Computed properties of C10H10Cl2ZnN6O2 (P-1)

C10H10Cl2ZnN6O2 was modelled from C10H10Cl2HgN6O2 (P-1) by replacing Hg by Zn.

The geometry is from HSE06+D3 (VASP, 520 eV cutoff) under symmetry constraints. Single-point runs followed with G0W0@PBE (VASP).

Computing times, on virtual CPUs of a shared AMD EPYC server
Method | k-points | One run
HSE06+D3 (VASP) | 4×2×1 | not given
r2SCAN+D3(BJ) (our DFT code) | 6×4×2 | 84 s on 1 CPU
r2SCAN+D3(BJ)-ATM (our DFT code) | 6×4×2 | 41 s on 1 CPU
M11 (VASP) | 3×2×1 | not given
G0W0@PBE (VASP) | 4×2×1 | not given
evGW@r2SCAN (VASP) | 4×2×1 | not given
One run is the wall time to compute the 31-atom cell from scratch, at fixed geometry with those k-points, plus any analysis of its bands, orbitals and charges, which differs between methods. Semilocal runs correct the energies, forces and stresses of HSE06+D3 (VASP) for a coarse k-mesh, and a single run's time leaves them out.

The G0W0@PBE gap is rough, as its basis and k-mesh aren't fully converged. HSE06+D3 (VASP): In tests on layered crystals, this functional mostly had a layer's own lattice within 1%, but put the layers 2 to 3% too far apart. The HSE06+D3 k-mesh is coarse, which can put its gap about 0.1 eV off.

Method | Band gap (eV) | Volume per atom (Å³)
HSE06+D3 | 3.69 | 10.33
G0W0@PBE | 4.97 | n/a

In HSE06+D3 the gap is indirect; the valence edge is mainly Cl p. evGW@r2SCAN tends to overestimate gaps. The self-consistent evGW@r2SCAN in the program VASP gives a band gap of 6.09 eV. M11 typically makes a semiconductor's gap 4.2 eV too wide. The hybrid M11 in the program VASP disagrees on the band gap, giving 8.75 eV. Local-orbital LDA in the program SIESTA disagrees on the band gap, giving 2.21 eV. The machine-learned potential MACE-MPA-0+D3(BJ) has no result, as it relaxes the parent to another structure.

At 0 K, rVV10 in our DFT code finds no imaginary vibration at the zone centre.

The crystal is triclinic, P-1 (No. 2), with a = 3.590 Å, b = 6.564 Å, c = 14.019 Å, α = 103.3°, β = 91.3°, γ = 94.1°. Its sites are H 2i (0.360, 0.672, 0.2899), 2i (0.367, 0.473, 0.1142), 2i (0.296, 0.043, 0.7951), 2i (0.124, 0.835, 0.4565), 2i (0.359, 0.636, 0.4899); C 2i (0.442, 0.512, 0.2713), 2i (0.442, 0.402, 0.1738), 2i (0.628, 0.118, 0.2236), 2i (0.641, 0.231, 0.3203), 2i (0.786, 0.130, 0.3973); N 2i (0.540, 0.427, 0.3446), 2i (0.529, 0.203, 0.1508), 2i (0.768, 0.230, 0.4900); O 2i (0.074, 0.041, 0.6298); Cl 2i (0.012, 0.215, 0.9523); Zn 1d (1/2, 0, 0).